Relaxed structures: La2GaN3

Films of La2GaN3 with (001) faces were cut to different thicknesses. Each has the bulk's composition, and bare surfaces. The in-plane lattice was held at the bulk's, and all atoms relaxed.

La2GaN3 (C2/c), relaxed in HSE06:
{"group": "C2/c", "cell": {"a": 5.707, "b": 10.907, "c": 11.945, "beta": 93.52}, "sites": [["Ga", "8f", 0.2309, 0.4983, 0.8373], ["La", "8f", 0.2385, 0.1054, 0.9252], ["La", "8f", 0.2398, 0.2071, 0.3493], ["N", "4e", 0, 0.0086, 0.25], ["N", "4e", 0, 0.4012, 0.25], ["N", "8f", 0.1727, 0.3226, 0.8707], ["N", "8f", 0.2167, 0.1006, 0.5283]]}

La2GaN3 (C2/c), relaxed in PBEsol:
{"group": "C2/c", "cell": {"a": 5.646, "b": 10.86, "c": 11.903, "beta": 93.74}, "sites": [["Ga", "8f", 0.2296, 0.4985, 0.8378], ["La", "8f", 0.2374, 0.2069, 0.3484], ["La", "8f", 0.2392, 0.1053, 0.9253], ["N", "4e", 0, 0.0093, 0.25], ["N", "4e", 0, 0.3979, 0.25], ["N", "8f", 0.1743, 0.3216, 0.8705], ["N", "8f", 0.2169, 0.1008, 0.5271]]}

La2GaN3 (C2/c), relaxed in r2SCAN+D3(BJ)-ATM+SOC:
{"group": "C2/c", "cell": {"a": 5.688, "b": 10.907, "c": 11.97, "beta": 93.54}, "sites": [["Ga", "8f", 0.2307, 0.4985, 0.8373], ["La", "8f", 0.2389, 0.2069, 0.3489], ["La", "8f", 0.2399, 0.1053, 0.9251], ["N", "4e", 0, 0.0072, 0.25], ["N", "4e", 0, 0.4012, 0.25], ["N", "8f", 0.1747, 0.3228, 0.8701], ["N", "8f", 0.2185, 0.1005, 0.5284]]}

The (001) surface of La2GaN3 (C2/c), 5.9 Å film, relaxed in HSE06:
12
Lattice="6.1547 -0.0156 0 -2.6331 5.0633 0 0 0 18.2945" pbc="T T F"
N 2.645 4.007 6.722
La 4.237 0.914 7.07
N -0.186 4.78 7.832
Ga -2.115 4.212 8.028
La 1.216 2.756 8.083
N -0.194 0.562 9.147
N 3.668 2.57 9.147
La 2.412 0.457 10.212
Ga -0.942 1.957 10.267
N 0.63 3.21 10.462
La 2.638 3.988 11.225
N 4.257 0.908 11.573

The (001) surface of La2GaN3 (C2/c), 5.9 Å film, relaxed in PBEsol:
12
Lattice="6.1201 0.0009 0 -2.6049 5.009 0 0 0 18.2945" pbc="T T F"
N 2.642 3.959 6.718
La 4.232 0.942 7.094
N -0.167 4.748 7.843
Ga -2.081 4.161 8.016
La 1.224 2.721 8.084
N -0.234 0.534 9.147
N 3.633 2.545 9.147
La 2.393 0.472 10.211
Ga -0.931 1.949 10.279
N 0.649 3.179 10.451
La 2.664 3.956 11.2
N 4.221 0.922 11.576

The (001) surface of La2GaN3 (C2/c), 5.9 Å film, relaxed in r2SCAN:
12
Lattice="6.1671 -0.0126 0 -2.6359 5.0686 0 0 0 18.2945" pbc="T T F"
N 2.655 4.011 6.72
La 4.247 0.932 7.067
N -0.192 4.795 7.83
Ga -2.116 4.219 8.025
La 1.215 2.754 8.069
N -0.206 0.557 9.147
N 3.687 2.581 9.147
La 2.409 0.458 10.225
Ga -0.941 1.958 10.27
N 0.636 3.203 10.464
La 2.659 3.987 11.227
N 4.265 0.915 11.574

The (001) surface of La2GaN3 (C2/c), 5.9 Å film, relaxed in r2SCAN+D3(BJ)-ATM+SOC:
12
Lattice="6.1506 -0.0067 0 -2.6241 5.0459 0 0 0 18.2945" pbc="T T F"
N 2.655 3.991 6.716
La 4.237 0.939 7.067
N -0.187 4.778 7.83
Ga -2.105 4.199 8.023
La 1.215 2.741 8.069
N -0.21 0.552 9.147
N 3.676 2.572 9.147
La 2.401 0.461 10.226
Ga -0.936 1.952 10.271
N 0.639 3.189 10.465
La 2.661 3.97 11.228
N 4.252 0.922 11.579

The (001) surface of La2GaN3 (C2/c), 11.9 Å film, relaxed in HSE06:
24
Lattice="6.1547 -0.0156 0 -2.6331 5.0633 0 0 0 24.233" pbc="T T F"
N 2.574 3.993 6.681
La 4.14 0.882 7.022
N -0.267 4.744 7.857
Ga -2.179 4.248 7.973
La 1.21 2.751 8.134
N -0.31 0.669 8.998
N 3.551 2.64 9.167
Ga 5.109 1.986 10.137
La 2.319 0.412 10.329
N 0.546 3.165 10.593
La 2.794 3.997 11.243
N 4.271 1.245 11.758
N 1.16 0.131 12.475
La 0.004 2.442 12.991
N 2.252 3.274 13.64
La 3.111 0.964 13.904
Ga -2.311 4.454 14.096
N -0.753 3.8 15.066
N 5.741 0.707 15.235
La 1.588 3.688 16.099
Ga 4.977 2.192 16.26
N 3.065 1.695 16.376
La 1.291 0.494 17.211
N 0.224 2.446 17.552

The (001) surface of La2GaN3 (C2/c), 11.9 Å film, relaxed in PBEsol:
24
Lattice="6.1201 0.0009 0 -2.6049 5.009 0 0 0 24.233" pbc="T T F"
N 2.568 3.934 6.696
La 4.129 0.898 7.058
N -0.245 4.692 7.875
Ga -2.147 4.172 7.98
La 1.209 2.7 8.146
N -0.319 0.621 9.026
N 3.527 2.576 9.168
Ga 5.094 1.972 10.161
La 2.301 0.419 10.327
N 0.573 3.122 10.592
La 2.796 3.956 11.236
N 4.245 1.249 11.779
N 1.159 0.129 12.454
La 0.004 2.431 12.998
N 2.226 3.265 13.641
La 3.103 0.959 13.906
Ga -2.294 4.414 14.072
N -0.728 3.811 15.065
N 5.724 0.757 15.207
La 1.59 3.687 16.087
Ga 4.946 2.215 16.253
N 3.044 1.695 16.358
La 1.276 0.48 17.175
N 0.231 2.452 17.537

The (001) surface of La2GaN3 (C2/c), 11.9 Å film, relaxed in r2SCAN:
24
Lattice="6.1671 -0.0126 0 -2.6359 5.0686 0 0 0 24.233" pbc="T T F"
N 2.581 3.999 6.675
La 4.148 0.901 7.013
N -0.273 4.755 7.832
Ga -2.18 4.242 7.964
La 1.205 2.746 8.107
N -0.31 0.629 9.027
N 3.58 2.621 9.136
Ga 5.127 1.98 10.136
La 2.319 0.412 10.32
N 0.555 3.156 10.573
La 2.809 3.993 11.227
N 4.274 1.265 11.76
N 1.168 0.115 12.473
La -0.002 2.456 13.006
N 2.252 3.293 13.66
La 3.124 0.969 13.913
Ga -2.321 4.469 14.097
N -0.773 3.829 15.097
N 5.753 0.752 15.206
La 1.602 3.703 16.126
Ga 4.986 2.207 16.269
N 3.079 1.694 16.401
La 1.295 0.48 17.22
N 0.225 2.45 17.558

The (001) surface of La2GaN3 (C2/c), 11.9 Å film, relaxed in r2SCAN+D3(BJ)-ATM+SOC:
24
Lattice="6.1506 -0.0067 0 -2.6241 5.0459 0 0 0 24.233" pbc="T T F"
N 2.583 3.976 6.677
La 4.139 0.904 7.018
N -0.266 4.735 7.834
Ga -2.167 4.216 7.968
La 1.202 2.729 8.109
N -0.306 0.615 9.039
N 3.573 2.603 9.136
Ga 5.118 1.973 10.142
La 2.312 0.415 10.322
N 0.56 3.139 10.574
La 2.808 3.973 11.227
N 4.261 1.269 11.764
N 1.168 0.111 12.469
La -0.002 2.453 13.006
N 2.245 3.287 13.659
La 3.117 0.966 13.911
Ga -2.313 4.453 14.091
N -0.768 3.823 15.097
N 5.736 0.765 15.194
La 1.603 3.697 16.124
Ga 4.972 2.21 16.265
N 3.071 1.692 16.399
La 1.29 0.476 17.215
N 0.222 2.45 17.556

The (001) surface of La2GaN3 (C2/c), 17.8 Å film, relaxed in HSE06:
36
Lattice="6.1547 -0.0156 0 -2.6331 5.0633 0 0 0 30.1716" pbc="T T F"
N 2.586 4.011 6.675
La 4.153 0.902 7.015
N -0.255 4.763 7.841
Ga -2.165 4.263 7.965
La 1.218 2.769 8.119
N -0.298 0.674 9.003
N 3.571 2.649 9.151
Ga -1.028 2.016 10.134
La 2.34 0.438 10.319
N 0.565 3.182 10.576
La 2.813 4.015 11.218
N 4.284 1.27 11.758
N 1.185 0.148 12.45
La 0.023 2.5 12.987
N 2.28 3.297 13.645
La 3.124 0.975 13.905
Ga -2.341 4.514 14.05
N 5.632 0.818 15.086
N -0.788 3.912 15.086
Ga -1.186 2.294 16.121
La 1.687 3.738 16.267
N 3.104 1.713 16.526
La 1.155 0.323 17.185
N -0.103 2.625 17.722
N 2.596 4.517 18.414
La 3.997 1.737 18.953
N 2.025 0.375 19.596
La 0.797 3.404 19.853
Ga -2.477 4.804 20.038
N 3.315 3.142 21.02
N -0.524 1.109 21.168
La 2.062 1.147 22.052
Ga -1.291 2.583 22.207
N 0.215 3.859 22.331
La 2.218 4.621 23.157
N 3.864 1.554 23.496

The (001) surface of La2GaN3 (C2/c), 17.8 Å film, relaxed in PBEsol:
36
Lattice="6.1201 0.0009 0 -2.6049 5.009 0 0 0 30.1716" pbc="T T F"
N 2.589 3.945 6.699
La 4.15 0.91 7.06
N -0.224 4.705 7.871
Ga -2.125 4.182 7.982
La 1.227 2.711 8.143
N -0.3 0.625 9.034
N 3.551 2.583 9.166
Ga -1.003 1.98 10.166
La 2.329 0.435 10.327
N 0.597 3.133 10.587
La 2.821 3.966 11.228
N 4.267 1.262 11.788
N 1.191 0.139 12.445
La 0.033 2.476 12.997
N 2.264 3.273 13.654
La 3.122 0.96 13.919
Ga -2.308 4.457 14.047
N 5.603 0.825 15.086
N -0.741 3.89 15.086
Ga -1.176 2.281 16.125
La 1.684 3.725 16.253
N 3.085 1.695 16.518
La 1.15 0.326 17.174
N -0.098 2.616 17.726
N 2.589 4.49 18.384
La 3.972 1.753 18.944
N 2.013 0.411 19.584
La 0.799 3.378 19.845
Ga -2.455 4.771 20.006
N 3.259 3.145 21.006
N -0.555 1.117 21.138
La 2.03 1.169 22.029
Ga -1.297 2.589 22.19
N 0.223 3.845 22.3
La 2.233 4.596 23.112
N 3.822 1.575 23.473

The (001) surface of La2GaN3 (C2/c), 17.8 Å film, relaxed in r2SCAN:
36
Lattice="6.1671 -0.0126 0 -2.6359 5.0686 0 0 0 30.1716" pbc="T T F"
N 2.594 4.02 6.655
La 4.161 0.923 6.992
N -0.259 4.777 7.806
Ga -2.165 4.262 7.942
La 1.214 2.767 8.081
N -0.296 0.644 9.012
N 3.597 2.637 9.11
Ga -1.024 2.01 10.119
La 2.338 0.44 10.298
N 0.571 3.177 10.546
La 2.827 4.013 11.196
N 4.288 1.288 11.745
N 1.191 0.14 12.441
La 0.021 2.51 12.982
N 2.282 3.314 13.646
La 3.135 0.979 13.902
Ga -2.343 4.52 14.045
N 5.66 0.83 15.086
N -0.794 3.913 15.086
Ga -1.187 2.296 16.126
La 1.696 3.746 16.27
N 3.118 1.706 16.526
La 1.161 0.317 17.189
N -0.107 2.636 17.73
N 2.612 4.512 18.426
La 4.004 1.751 18.976
N 2.023 0.384 19.625
La 0.797 3.403 19.874
Ga -2.484 4.817 20.053
N 3.319 3.173 21.061
N -0.549 1.13 21.159
La 2.057 1.146 22.091
Ga -1.296 2.59 22.229
N 0.22 3.854 22.366
La 2.239 4.618 23.18
N 3.875 1.557 23.517

The (001) surface of La2GaN3 (C2/c), 17.8 Å film, relaxed in r2SCAN+D3(BJ)-ATM+SOC:
36
Lattice="6.1506 -0.0067 0 -2.6241 5.0459 0 0 0 30.1716" pbc="T T F"
N 2.597 3.995 6.661
La 4.152 0.925 7
N -0.252 4.756 7.813
Ga -2.153 4.236 7.952
La 1.213 2.75 8.088
N -0.294 0.631 9.025
N 3.591 2.62 9.117
Ga -1.016 1.998 10.129
La 2.333 0.441 10.304
N 0.577 3.16 10.552
La 2.827 3.993 11.201
N 4.277 1.289 11.753
N 1.191 0.135 12.444
La 0.023 2.502 12.987
N 2.277 3.305 13.65
La 3.129 0.974 13.906
Ga -2.331 4.498 14.046
N 5.649 0.834 15.086
N -0.783 3.899 15.086
Ga -1.182 2.288 16.126
La 1.692 3.736 16.266
N 3.111 1.7 16.522
La 1.16 0.316 17.185
N -0.107 2.631 17.728
N 2.61 4.495 18.418
La 3.991 1.755 18.97
N 2.016 0.392 19.619
La 0.799 3.39 19.867
Ga -2.473 4.801 20.043
N -0.554 1.13 21.146
N 3.305 3.169 21.054
La 2.046 1.147 22.083
Ga -1.294 2.585 22.22
N 0.223 3.841 22.358
La 2.24 4.602 23.171
N 3.86 1.565 23.51
